Relaxed structures: Mg2InVO6

In Mg2InVO6, one V atom in 4 was replaced by Ti or Hf. All runs used one cell of 40 atoms, in which the atoms and the lattice relaxed.

Mg2InVO6 (R3), relaxed in r2SCAN (VASP):
{"group": "R3", "cell": {"a": 5.156, "c": 13.816}, "sites": [["In", "3a", 0, 0, 0.2834], ["Mg", "3a", 0, 0, 0.5026], ["Mg", "3a", 0, 0, 0.9991], ["O", "9b", 0.036, 0.3426, 0.4017], ["O", "9b", 0.0552, 0.6796, 0.56], ["V", "3a", 0, 0, 0.7927]]}

Mg2InVO6 (R3), relaxed in rMS-RPBEl (VASP):
{"group": "R3", "cell": {"a": 5.216, "c": 13.981}, "sites": [["In", "3a", 0, 0, 0.2834], ["Mg", "3a", 0, 0, 0.503], ["Mg", "3a", 0, 0, 0.9992], ["O", "9b", 0.0384, 0.344, 0.4017], ["O", "9b", 0.0547, 0.6775, 0.5596], ["V", "3a", 0, 0, 0.7933]]}

Ti substituting for V in Mg2InVO6 (R3), 1 in 4, relaxed in r2SCAN (VASP):
{"group": "R3", "cell": {"a": 10.313, "c": 13.925}, "sites": [["In", "3a", 0, 0, 0.2828], ["In", "9b", 0.0042, 0.5036, 0.2854], ["Mg", "3a", 0, 0, 0.5006], ["Mg", "3a", 0, 0, 0.9991], ["Mg", "9b", 0.0017, 0.5005, 0.5011], ["Mg", "9b", 0.1654, 0.8311, 0.3334], ["O", "9b", 0.0026, 0.1463, 0.8952], ["O", "9b", 0.006, 0.3223, 0.0695], ["O", "9b", 0.0078, 0.8245, 0.0692], ["O", "9b", 0.0082, 0.6458, 0.8926], ["O", "9b", 0.0182, 0.8441, 0.7322], ["O", "9b", 0.0205, 0.1948, 0.2276], ["O", "9b", 0.171, 0.1531, 0.4014], ["O", "9b", 0.1745, 0.4784, 0.2261], ["Ti", "3a", 0, 0, 0.7923], ["V", "9b", 0.1667, 0.3338, 0.1251]]}

Ti substituting for V in Mg2InVO6 (R3), 1 in 4, relaxed in PBEsol (VASP):
{"group": "R3", "cell": {"a": 10.324, "c": 13.909}, "sites": [["In", "3a", 0, 0, 0.2818], ["In", "9b", 0.0044, 0.5036, 0.2851], ["Mg", "3a", 0, 0, 0.5009], ["Mg", "3a", 0, 0, 0.9995], ["Mg", "9b", 0.0019, 0.5006, 0.5017], ["Mg", "9b", 0.1655, 0.8311, 0.3338], ["O", "9b", 0.0017, 0.1454, 0.8952], ["O", "9b", 0.0063, 0.3219, 0.0695], ["O", "9b", 0.0076, 0.6452, 0.8926], ["O", "9b", 0.0081, 0.824, 0.0693], ["O", "9b", 0.0189, 0.8452, 0.7323], ["O", "9b", 0.0209, 0.1952, 0.2278], ["O", "9b", 0.1714, 0.1525, 0.4011], ["O", "9b", 0.1741, 0.4779, 0.2261], ["Ti", "3a", 0, 0, 0.7918], ["V", "9b", 0.1668, 0.334, 0.1246]]}

Ti substituting for V in Mg2InVO6 (R3), 1 in 4, relaxed in rMS-RPBEl (VASP):
{"group": "R3", "cell": {"a": 10.442, "c": 14.087}, "sites": [["In", "3a", 0, 0, 0.2818], ["In", "9b", 0.005, 0.5043, 0.2857], ["Mg", "3a", 0, 0, 0.5009], ["Mg", "3a", 0, 0, 0.9995], ["Mg", "9b", 0.002, 0.5007, 0.502], ["Mg", "9b", 0.1654, 0.831, 0.3334], ["O", "9b", 0.0005, 0.145, 0.8951], ["O", "9b", 0.0065, 0.3221, 0.0696], ["O", "9b", 0.0068, 0.6447, 0.8921], ["O", "9b", 0.0089, 0.8241, 0.0694], ["O", "9b", 0.019, 0.8457, 0.7323], ["O", "9b", 0.0214, 0.1948, 0.2273], ["O", "9b", 0.1717, 0.1524, 0.4012], ["O", "9b", 0.1734, 0.4776, 0.2256], ["Ti", "3a", 0, 0, 0.7929], ["V", "9b", 0.1667, 0.3342, 0.1251]]}

Hf substituting for V in Mg2InVO6 (R3), 1 in 4, relaxed in r2SCAN (VASP):
{"group": "R3", "cell": {"a": 10.362, "c": 14.007}, "sites": [["Hf", "3a", 0, 0, 0.7921], ["In", "3a", 0, 0, 0.283], ["In", "9b", 0.0041, 0.5035, 0.2847], ["Mg", "3a", 0, 0, 0.0016], ["Mg", "3a", 0, 0, 0.5003], ["Mg", "9b", 0.0012, 0.5039, 0.9988], ["Mg", "9b", 0.1681, 0.8317, 0.8343], ["O", "9b", 0.0055, 0.1508, 0.8976], ["O", "9b", 0.0064, 0.3241, 0.0709], ["O", "9b", 0.0075, 0.6452, 0.8912], ["O", "9b", 0.011, 0.8279, 0.07], ["O", "9b", 0.0204, 0.8352, 0.7302], ["O", "9b", 0.0213, 0.1945, 0.2282], ["O", "9b", 0.171, 0.1516, 0.4009], ["O", "9b", 0.175, 0.4787, 0.2266], ["V", "9b", 0.1667, 0.3346, 0.1247]]}

Hf substituting for V in Mg2InVO6 (R3), 1 in 4, relaxed in PBEsol (VASP):
{"group": "R3", "cell": {"a": 10.375, "c": 13.993}, "sites": [["Hf", "3a", 0, 0, 0.7919], ["In", "3a", 0, 0, 0.2822], ["In", "9b", 0.0046, 0.5037, 0.2841], ["Mg", "3a", 0, 0, 0.002], ["Mg", "3a", 0, 0, 0.5005], ["Mg", "9b", 0.0011, 0.5038, 0.9993], ["Mg", "9b", 0.1681, 0.8317, 0.8348], ["O", "9b", 0.0046, 0.1499, 0.8976], ["O", "9b", 0.0069, 0.3239, 0.071], ["O", "9b", 0.007, 0.6447, 0.8912], ["O", "9b", 0.0115, 0.8277, 0.07], ["O", "9b", 0.0213, 0.8358, 0.7304], ["O", "9b", 0.0218, 0.1948, 0.2284], ["O", "9b", 0.1714, 0.1512, 0.4007], ["O", "9b", 0.1749, 0.4782, 0.2266], ["V", "9b", 0.1668, 0.3348, 0.1242]]}

Hf substituting for V in Mg2InVO6 (R3), 1 in 4, relaxed in rMS-RPBEl (VASP):
{"group": "R3", "cell": {"a": 10.49, "c": 14.172}, "sites": [["Hf", "3a", 0, 0, 0.7923], ["In", "3a", 0, 0, 0.282], ["In", "9b", 0.0056, 0.5037, 0.2844], ["Mg", "3a", 0, 0, 0.0018], ["Mg", "3a", 0, 0, 0.5001], ["Mg", "9b", 0.0011, 0.5046, 0.9989], ["Mg", "9b", 0.1679, 0.8319, 0.835], ["O", "9b", 0.0033, 0.1493, 0.8974], ["O", "9b", 0.006, 0.6446, 0.8909], ["O", "9b", 0.0073, 0.3241, 0.0712], ["O", "9b", 0.012, 0.8277, 0.0705], ["O", "9b", 0.0217, 0.8376, 0.7303], ["O", "9b", 0.0223, 0.1947, 0.2281], ["O", "9b", 0.1719, 0.1513, 0.4008], ["O", "9b", 0.1748, 0.4778, 0.2262], ["V", "9b", 0.1666, 0.3347, 0.1248]]}
